Relaxed structures: H2CdO2

A uniaxial stress strained H2CdO2 along [100]. Positive strain is tensile. Indices refer to the conventional cell of the ordered crystal (Cm). The atoms and the rest of the lattice relaxed, so that the only stress is the imposed one.

H2CdO2 (Cm), -2% uniaxial strain along [100], relaxed in PBEsol (Quantum ESPRESSO) (doubtful):
{"group": "Cm", "cell": {"a": 6.445, "b": 10.099, "c": 3.429, "beta": 118.92}, "sites": [["Cd", "4b", 0.4691, 0.3442, 0.9674], ["H", "2a", 0.1933, 0.5, 0.2107], ["H", "2a", 0.2952, 0, 0.9252], ["H", "4b", 0.4794, 0.1333, 0.4614], ["O", "2a", 0.2952, 0, 0.2134], ["O", "2a", 0.3681, 0.5, 0.3583], ["O", "4b", 0.0822, 0.2845, 0.5724]]}

H2CdO2 (Cm), -1% uniaxial strain along [100], relaxed in PBEsol (Quantum ESPRESSO) (doubtful):
{"group": "Cm", "cell": {"a": 6.511, "b": 10.07, "c": 3.431, "beta": 119.48}, "sites": [["Cd", "4b", 0.469, 0.3439, 0.9659], ["H", "2a", 0.1945, 0.5, 0.2016], ["H", "2a", 0.293, 0, 0.9286], ["H", "4b", 0.4799, 0.1329, 0.4629], ["O", "2a", 0.294, 0, 0.2176], ["O", "2a", 0.3685, 0.5, 0.3568], ["O", "4b", 0.0827, 0.2848, 0.5739]]}

H2CdO2 (Cm), +1% uniaxial strain along [100], relaxed in PBEsol (Quantum ESPRESSO) (doubtful):
{"group": "Cm", "cell": {"a": 6.643, "b": 10.018, "c": 3.435, "beta": 120.54}, "sites": [["Cd", "4b", 0.4687, 0.3433, 0.9628], ["H", "2a", 0.1966, 0.5, 0.1839], ["H", "2a", 0.2891, 0, 0.9352], ["H", "4b", 0.4809, 0.1322, 0.4661], ["O", "2a", 0.2916, 0, 0.2254], ["O", "2a", 0.369, 0.5, 0.3534], ["O", "4b", 0.0837, 0.2852, 0.5771]]}

H2CdO2 (Cm), +2% uniaxial strain along [100], relaxed in PBEsol (Quantum ESPRESSO) (doubtful):
{"group": "Cm", "cell": {"a": 6.684, "b": 9.993, "c": 3.437, "beta": 120.71}, "sites": [["Cd", "4b", 0.0315, 0.157, 0.0243], ["H", "2a", 0.2129, 0.5, 0.364], ["H", "2a", 0.3024, 0, 0.7805], ["H", "4b", 0.0185, 0.3681, 0.5046], ["O", "2a", 0.1308, 0, 0.6135], ["O", "2a", 0.2094, 0.5, 0.648], ["O", "4b", 0.4157, 0.2145, 0.4102]]}

H2CdO2 (Cm), +2% uniaxial strain along [100], other dimensions held, relaxed in PBEsol (Quantum ESPRESSO) (doubtful):
{"group": "Cm", "cell": {"a": 6.709, "b": 10.044, "c": 3.451, "beta": 120.51}, "sites": [["Cd", "4b", 0.4681, 0.3434, 0.9608], ["H", "2a", 0.1985, 0.5, 0.1826], ["H", "2a", 0.2875, 0, 0.9384], ["H", "4b", 0.4822, 0.1333, 0.4681], ["O", "2a", 0.2883, 0, 0.2256], ["O", "2a", 0.3692, 0.5, 0.3518], ["O", "4b", 0.0845, 0.2847, 0.5769]]}
